Computed properties of HfTiNbPb (P4mm)

HfTiNbPb was built from HfTiNbSn (P4mm) by replacing Sn by Pb.

Structure relaxed by r2SCAN in our DFT code. Relaxed separately: the hybrid HSE06 (our DFT code), PBEsol (our DFT code) and the machine-learned potential PET-MAD-S 1.6.

Computing times, on virtual CPUs of a shared AMD EPYC server
Method | k-points | One run
r2SCAN (our DFT code) | 11×11×6 | 49 s on 1 CPU
r2SCAN (VASP) | 11×11×6 | not given
PBEsol (our DFT code) | 11×11×6 | 34 s on 1 CPU
r2SCAN+SOC (our DFT code) | 11×11×6 | 98 s on 1 CPU
HSE12 (our DFT code) | 9×9×5 | 1.6 min on 4 CPUs
HSE06 (our DFT code) | 9×9×5 | 40 s on 4 CPUs
PET-MAD-S 1.6 | n/a | under 1 s on 1 CPU
One run is the wall time to compute the 4-atom cell from scratch, at fixed geometry with those k-points, plus any analysis of its bands, orbitals and charges, which differs between methods.

The Fermi velocity is from interpolated bands, which at times puts it 10 to 20% too low. HSE06 tends to make a metal's bands too wide and its moments too large, so a GGA is often nearer to measurement. The density of states is a broadened average over interpolated bands, and can be 20% or more from the value at the Fermi level itself.

Tetragonal, P4mm (No. 99), with a = 3.536 Å, c = 6.436 Å
Ti 1a (0, 0, 0.466)
Nb 1b (1/2, 1/2, 0.244)
Pb 1b (1/2, 1/2, 0.722)
Hf 1a (0, 0, 0.006)

Formation energy (eV/atom): r2SCAN gives −0.128, HSE06 gives −0.123, PBEsol gives −0.108, PET-MAD-S 1.6 gives −0.090
Volume per atom (Å³): r2SCAN gives 20.12, HSE06 gives 20.03, PBEsol gives 19.57, PET-MAD-S 1.6 gives 20.10
Bulk modulus (GPa): r2SCAN gives 120, HSE06 gives 125, PBEsol gives 121, PET-MAD-S 1.6 gives 106
Density of states at E_F (states/eV per atom): r2SCAN gives 0.62, HSE06 gives 0.44, PBEsol gives 0.70
Shear modulus (GPa): r2SCAN gives 53, HSE06 gives 57, PBEsol gives 52, PET-MAD-S 1.6 gives 37
Debye temperature from elasticity (K): r2SCAN gives 270, HSE06 gives 280, PBEsol gives 267, PET-MAD-S 1.6 gives 226
Highest phonon at Γ (cm⁻¹): HSE06 gives 257, PBEsol gives 247, PET-MAD-S 1.6 gives 230
Mean Fermi velocity (10⁵ m/s): r2SCAN gives 4.0, HSE06 gives 5.2, PBEsol gives 3.7

It has no band gap in r2SCAN, and the states at the Fermi level are mainly Ti d, Nb d and Hf d. It has none in HSE12 or HSE06 either.

At 0 K, PBEsol finds no imaginary vibration at the zone centre.